CoCu2 (Fm-3m)

CoCu2 was modelled from NiSi2 (Fm-3m) by replacing Ni by Co, then replacing Si by Cu.

Method
We optimised the atoms and lattice with plane-wave LDA in VASP, keeping the symmetry. We then ran PBE (ABINIT) on the result. For comparison we relaxed it with the machine-learned potential PET-OMat-S and TPSS (VASP).

Computing times, on virtual CPUs of a shared server
Method | k-points | One run
LDA (VASP) | 13×13×13 | not given
PBE (ABINIT) | 13×13×13 | 4.3 min on 4 CPUs
TPSS (VASP) | 13×13×13 | not given
PET-OMat-S | n/a | under 1 s on 1 CPU
One run is the wall time to compute the 3-atom cell from scratch, at fixed geometry with those k-points, plus any analysis of its bands, orbitals and charges, which differs between methods.

The density of states is a broadened average over interpolated bands, and can be 20% or more from the value at the Fermi level itself. The Fermi velocity is from interpolated bands, which at times puts it 10 to 20% too low. Bulk CoCu2 was computed with parallel spins. At its relaxed geometry under LDA, the lower of two antiparallel starts ends about 15 meV per magnetic atom higher, and no other order was tried.

Structure
The crystal is cubic (Fm-3m). Its primitive cell in POSCAR format:
CoCu2
1.0
-1.8902 -2.6731 1.8902
1.8902 -2.6731 1.8902
0 0 3.7803
Cu Co
2 1
Direct
0.25 0.25 0.25
0.75 0.75 0.75
0 0 0

Properties
Property | LDA | PET-OMat-S | TPSS | PBE
Formation energy (eV/atom) | 0.741 | 0.665 | n/a | n/a
Spin moment per atom (μB) | 0.45 | n/a | 0.65 | 0.51
Volume per atom (Å³) | 12.73 | 13.84 | 13.84 | n/a
Bulk modulus (GPa) | n/a | 107 | n/a | n/a
Density of states at E_F (states/eV per atom) | 1.80 | n/a | 0.91 | 1.71
Highest phonon at Γ (cm⁻¹) | 269 | 249 | n/a | n/a
Mean Fermi velocity (10⁵ m/s) | 1.4 | n/a | 3.2 | 1.5

It has no band gap in LDA, and the states at the Fermi level are mainly Co d and Cu d.

Stability
At 0 K, LDA finds almost no stiffness against one strain, though LDA in the program GPAW finds no imaginary vibration at the zone centre. In LDA it is unstable against its elements.